Computed properties of Cd2MgWO6 (I4/m)

This crystal was built from Sr2MgWO6 (I4/m) by replacing Sr by Cd.

Method
PBE: plane-wave DFT (VASP), gave the structure
PBEsol0: hybrid DFT (our DFT code), at the PBE geometry
PET-MAD-S 1.6: machine-learned potential, relaxed for itself
r2SCAN: meta-GGA DFT (our DFT code), relaxed for itself

Computing times, on virtual CPUs of a shared Intel Xeon (Granite Rapids) server
Method | k-points | One run
PBE (VASP) | 6×6×6 | not given
r2SCAN (our DFT code) | 6×6×6 | 25 s on 1 CPU
PBEsol0 (our DFT code) | 4×4×4 | 3.1 min on 1 CPU
PET-MAD-S 1.6 | n/a | under 1 s on 1 CPU
One run is the wall time to compute the 10-atom cell from scratch, at fixed geometry with those k-points, plus any analysis of its bands, orbitals and charges, which differs between methods.

A machine-learned potential finds that this structure, once disturbed, distorts and gains at least 48 meV per atom. Spin-orbit coupling is left out of the properties listed below, though the crystal holds W. In r2SCAN, the valence edge lies off the points of symmetry and was only roughly located, which at times puts the hole mass 10% or more off.

Structure
Tetragonal, I4/m (No. 87), with a = 5.567 Å, c = 7.720 Å
O 4e (0, 0, 0.256), 8h (0.187, 0.336, 0)
Mg 2a (0, 0, 0)
Cd 4d (0, 1/2, 1/4)
W 2b (0, 0, 1/2)

Mg has 6 O at 1.97 to 2.14 Å; Cd has 4 O at 2.38 Å; W has 6 O at 1.89 to 1.97 Å.

Properties
Property | Method and value
Band gap (eV) | PBE gives 1.70, PBEsol0 gives 3.76, r2SCAN gives 2.39
Formation energy (eV/atom) | PBE gives −1.797, r2SCAN gives −2.019
Volume per atom (Å³) | PBE gives 11.96, PET-MAD-S 1.6 gives 11.45, r2SCAN gives 11.48
Harmonic-mean electron mass (m_e) | PBE gives 0.317, r2SCAN gives 0.340
Harmonic-mean hole mass (m_e) | r2SCAN gives 2.61
Mean electronic permittivity | PBE gives 5.86

In PBE the gap is direct; the valence edge is mainly O p; the conduction edge is mainly Cd s, O s and O p. Local-orbital PBE in the program CP2K disagrees on the harmonic-mean hole mass, giving 3.48 m_e. All-electron LDA (VWN) in the program FLEUR disagrees on the harmonic-mean hole mass, giving 3.36 m_e.

Stability
At 0 K, PBE finds it unstable, with imaginary vibration at the zone centre (down to 167i cm⁻¹).